Relaxed structures: TiW4

In TiW4, every Ti atom was replaced by Nb or Ta. Each began in the structure of TiW4, and the atoms and the lattice relaxed within its symmetry.

TiW4 (C2/m), relaxed in PBEsol (VASP):
{"group": "C2/m", "cell": {"a": 12.923, "b": 4.443, "c": 2.746, "beta": 98.2}, "sites": [["Ti", "2b", 0, 0.5, 0], ["W", "4i", 0.1005, 0, 0.4059], ["W", "4i", 0.1993, 0.5, 0.7924]]}

TiW4 (C2/m), relaxed in LDA (SIESTA):
{"group": "C2/m", "cell": {"a": 12.846, "b": 4.419, "c": 2.73, "beta": 98.18}, "sites": [["Ti", "2b", 0, 0.5, 0], ["W", "4i", 0.1004, 0, 0.4055], ["W", "4i", 0.1992, 0.5, 0.7924]]}

NbW4 (C2/m), relaxed in PBEsol (VASP):
{"group": "C2/m", "cell": {"a": 13.086, "b": 4.487, "c": 2.751, "beta": 97.96}, "sites": [["Nb", "2b", 0, 0.5, 0], ["W", "4i", 0.1014, 0, 0.4009], ["W", "4i", 0.2008, 0.5, 0.7978]]}

NbW4 (C2/m), relaxed in LDA (SIESTA):
{"group": "C2/m", "cell": {"a": 13.017, "b": 4.463, "c": 2.737, "beta": 97.98}, "sites": [["Nb", "2b", 0, 0.5, 0], ["W", "4i", 0.1014, 0, 0.4007], ["W", "4i", 0.2008, 0.5, 0.7976]]}

TaW4 (C2/m), relaxed in LDA (SIESTA):
{"group": "C2/m", "cell": {"a": 13.002, "b": 4.458, "c": 2.74, "beta": 97.96}, "sites": [["Ta", "2b", 0, 0.5, 0], ["W", "4i", 0.1013, 0, 0.4035], ["W", "4i", 0.2006, 0.5, 0.7971]]}
